Relaxed structures: TiNb3Co4

Biaxial strain was applied to TiNb3Co4 in the (001) plane. Positive strain is tensile. The atoms and the rest of the lattice relaxed, so that the only stress is the imposed one.

TiNb3Co4 (P4/mmm), spin-polarized, relaxed in PBE (VASP):
{"group": "P4/mmm", "cell": {"a": 6.119, "c": 3.045}, "sites": [["Co", "4k", 0.2422, 0.2422, 0.5], ["Nb", "1c", 0.5, 0.5, 0], ["Nb", "2f", 0, 0.5, 0], ["Ti", "1a", 0, 0, 0]]}

TiNb3Co4 (P4/mmm), -2% biaxial strain in the (001) plane, spin-polarized, relaxed in PBE (VASP):
{"group": "P4/mmm", "cell": {"a": 5.997, "c": 3.122}, "sites": [["Co", "4k", 0.2424, 0.2424, 0.5], ["Nb", "1c", 0.5, 0.5, 0], ["Nb", "2f", 0, 0.5, 0], ["Ti", "1a", 0, 0, 0]]}

TiNb3Co4 (P4/mmm), -1% biaxial strain in the (001) plane, spin-polarized, relaxed in PBE (VASP):
{"group": "P4/mmm", "cell": {"a": 6.058, "c": 3.081}, "sites": [["Co", "4k", 0.2424, 0.2424, 0.5], ["Nb", "1c", 0.5, 0.5, 0], ["Nb", "2f", 0, 0.5, 0], ["Ti", "1a", 0, 0, 0]]}

TiNb3Co4 (P4/mmm), +1% biaxial strain in the (001) plane, spin-polarized, relaxed in PBE (VASP):
{"group": "P4/mmm", "cell": {"a": 6.18, "c": 3.01}, "sites": [["Co", "4k", 0.2417, 0.2417, 0.5], ["Nb", "1c", 0.5, 0.5, 0], ["Nb", "2f", 0, 0.5, 0], ["Ti", "1a", 0, 0, 0]]}

TiNb3Co4 (P4/mmm), +2% biaxial strain in the (001) plane, spin-polarized, relaxed in PBE (VASP) (doubtful):
{"group": "P4/mmm", "cell": {"a": 6.241, "c": 2.964}, "sites": [["Co", "4k", 0.2401, 0.2401, 0.5], ["Nb", "1c", 0.5, 0.5, 0], ["Nb", "2f", 0, 0.5, 0], ["Ti", "1a", 0, 0, 0]]}

TiNb3Co4 (P4/mmm), +2% biaxial strain in the (001) plane, other dimensions held, spin-polarized, relaxed in PBE (VASP):
{"group": "P4/mmm", "cell": {"a": 6.241, "c": 3.045}, "sites": [["Co", "4k", 0.243, 0.243, 0.5], ["Nb", "1c", 0.5, 0.5, 0], ["Nb", "2f", 0, 0.5, 0], ["Ti", "1a", 0, 0, 0]]}
